Relaxed structures: CrIrPt2

One point defect at a time was put into CrIrPt2: Ir-on-Cr antisite; Ir vacancy; C interstitial. The perfect cell has 32 atoms. Its lattice was held, and the atoms relaxed.

CrIrPt2 (P4/mmm), spin-polarized, relaxed in PBEsol:
{"group": "P4/mmm", "cell": {"a": 3.815, "c": 3.862}, "sites": [["Cr", "1a", 0, 0, 0], ["Ir", "1c", 0.5, 0.5, 0], ["Pt", "2e", 0, 0.5, 0.5]]}

A neutral Ir-on-Cr antisite in CrIrPt2 (P4/mmm), 32-atom cell, spin-polarized, relaxed in PBEsol:
{"group": "I4/mmm", "cell": {"a": 10.789, "c": 7.723}, "sites": [["Cr", "2b", 0, 0, 0.5], ["Cr", "4c", 0, 0.5, 0], ["Cr", "8h", 0.2488, 0.2488, 0.5], ["Ir", "2a", 0, 0, 0], ["Ir", "8i", 0, 0.2515, 0], ["Ir", "8j", 0, 0.2506, 0.5], ["Pt", "16k", 0.1245, 0.3755, 0.25], ["Pt", "16m", 0.1261, 0.1261, 0.252]]}

A neutral Ir vacancy in CrIrPt2 (P4/mmm), 32-atom cell, spin-polarized, relaxed in PBEsol:
{"group": "I4/mmm", "cell": {"a": 10.789, "c": 7.723}, "sites": [["Cr", "8i", 0, 0.2496, 0], ["Cr", "8j", 0, 0.2494, 0.5], ["Ir", "2b", 0, 0, 0.5], ["Ir", "4c", 0, 0.5, 0], ["Ir", "8h", 0.2469, 0.2469, 0], ["Pt", "16k", 0.1255, 0.3745, 0.25], ["Pt", "16m", 0.1236, 0.1236, 0.2472]]}

A neutral C interstitial in CrIrPt2 (P4/mmm), 32-atom cell, spin-polarized, relaxed in PBEsol:
{"group": "Fmmm", "cell": {"a": 7.723, "b": 15.259, "c": 15.259}, "sites": [["C", "4b", 0, 0, 0.5], ["Cr", "8i", 0, 0, 0.1275], ["Cr", "8i", 0, 0, 0.3693], ["Cr", "16m", 0, 0.2496, 0.3742], ["Ir", "8h", 0, 0.1273, 0], ["Ir", "8h", 0, 0.1306, 0.5], ["Ir", "16m", 0, 0.1248, 0.2512], ["Pt", "8d", 0.25, 0, 0.25], ["Pt", "8e", 0.25, 0.25, 0], ["Pt", "8f", 0.25, 0.25, 0.25], ["Pt", "8g", 0.2328, 0, 0], ["Pt", "32p", 0.2474, 0.1259, 0.1259]]}
